Trigonal W3SnS5Se3 from first principles

The starting structure is that of WS2 (P6_3/mmc), with 3/8 of the S replaced by Se and 1/4 of the W replaced by Sn in one ordered arrangement.

We optimised the atoms and lattice with plane-wave PBE+D3(BJ) in GPAW, keeping the symmetry.

Computing times, on virtual CPUs of a shared server
Method | k-points | One run
PBE+D3(BJ) (GPAW) | 12×12×2 | 2.8 min on 8 CPUs
r2SCAN+rVV10 (VASP) | 12×12×2 | not given
One run is the wall time to compute the 12-atom cell from scratch, at fixed geometry with those k-points, plus any analysis of its bands, orbitals and charges, which differs between methods.

The density of states is a broadened average over interpolated bands, and can be 20% or more from the value at the Fermi level itself. The formation energy's elemental references include the S8 molecule. The k-mesh alone can make changes of about 3% in the density of states, so its trend here is hardly resolved.

The crystal is trigonal (P3m1). Its primitive cell in POSCAR format:
W3SnS5Se3
1.0
1.6312 0 2.8253
1.6312 0 -2.8253
0 25.1846 0
S Se Sn W
5 3 1 3
Direct
0.6667 0.3333 0.2953
0 0 0.0571
0 0 0.1792
0.6667 0.3333 0.8192
0.6667 0.3333 0.9413
0.6667 0.3333 0.4447
0 0 0.5673
0 0 0.7016
0 0 0.3615
0.6667 0.3333 0.1182
0.6667 0.3333 0.6344
0 0 0.8802

Property | PBE+D3(BJ)
Formation energy (eV/atom) | −0.576
Volume per atom (Å³) | 19.34
Density of states within 0.4 eV of E_F (states/eV per atom) | 0.17

It has no band gap in PBE+D3(BJ), and the states at the Fermi level are mainly Se p and S p. The tight-binding model GFN1-xTB disagrees on the volume per atom, giving 17.76 Å³.